Relaxed structures: Zn2PI

In a sheet of Zn2PI, one P atom in 9 was replaced by Si or S. All runs used one cell of 36 atoms, in which the atoms and the in-plane lattice relaxed.

Si substituting for P in a sheet of Zn2PI, 1 in 9, relaxed in PBE (VASP):
36
Lattice="12.2683 0 0 -6.1342 10.6247 0 0 0 16.861" pbc="T T F"
I 0.005 0.003 6.487
I 4.084 0.003 6.487
I 8.179 0 6.479
I -2.042 3.54 6.483
I 2.045 3.536 6.487
I 6.131 3.54 6.483
I -4.089 7.087 6.483
I 0 7.083 6.479
I 4.089 7.083 6.479
Zn 6.102 1.159 7.962
Zn 10.256 1.159 7.962
Zn 0.035 4.705 7.962
Zn 4.054 4.705 7.962
Zn 8.179 4.722 7.959
Zn -2.042 8.302 7.962
Zn 2.045 8.264 7.961
Zn 6.131 8.302 7.962
Zn 2.045 1.181 8.295
P 6.146 1.178 10.245
P 10.212 1.178 10.245
P -0.003 4.734 10.245
P 4.093 4.734 10.245
P 8.179 4.722 10.24
P -2.036 8.255 10.245
P 2.045 8.264 10.244
P 6.126 8.255 10.245
Zn 8.179 2.363 10.318
Zn -2.046 5.902 10.318
Zn 2.045 5.905 10.337
Zn 6.136 5.902 10.318
Zn 0.002 9.443 10.337
Zn 4.087 9.443 10.337
Zn -0.021 2.373 10.421
Zn 4.11 2.373 10.421
Zn -4.089 9.42 10.421
Si 2.045 1.181 10.657

S substituting for P in a sheet of Zn2PI, 1 in 9, spin-polarized, relaxed in PBE (VASP):
36
Lattice="12.2533 0 0 -6.1267 10.6117 0 0 0 16.861" pbc="T T F"
I 2.042 3.624 6.394
I -1.967 10.568 6.394
I 6.051 10.568 6.394
I 8.169 0.001 6.518
I -2.037 3.534 6.493
I 6.121 3.534 6.493
I -4.084 7.081 6.493
I -0.001 7.074 6.518
I 4.085 7.074 6.518
Zn 6.064 1.143 7.95
Zn 10.274 1.143 7.95
Zn 0.063 4.68 7.95
Zn 4.021 4.68 7.95
Zn 8.169 4.716 7.965
Zn -2.042 8.326 7.95
Zn 2.042 8.254 7.994
Zn 6.126 8.326 7.95
Zn 2.042 1.179 8.266
P 6.122 1.165 10.238
P 10.215 1.165 10.238
P 0.015 4.72 10.238
P 4.07 4.72 10.238
P 8.169 4.716 10.247
P -2.032 8.264 10.238
P 6.116 8.264 10.238
Zn 8.169 2.363 10.315
Zn -2.046 5.893 10.315
Zn 6.131 5.893 10.315
P 2.042 8.254 10.279
Zn -0.052 2.388 10.437
Zn 4.136 2.388 10.437
Zn 2.042 5.905 10.358
Zn -4.084 9.373 10.437
Zn 0.009 9.428 10.358
Zn 4.076 9.428 10.358
S 2.042 1.179 10.745
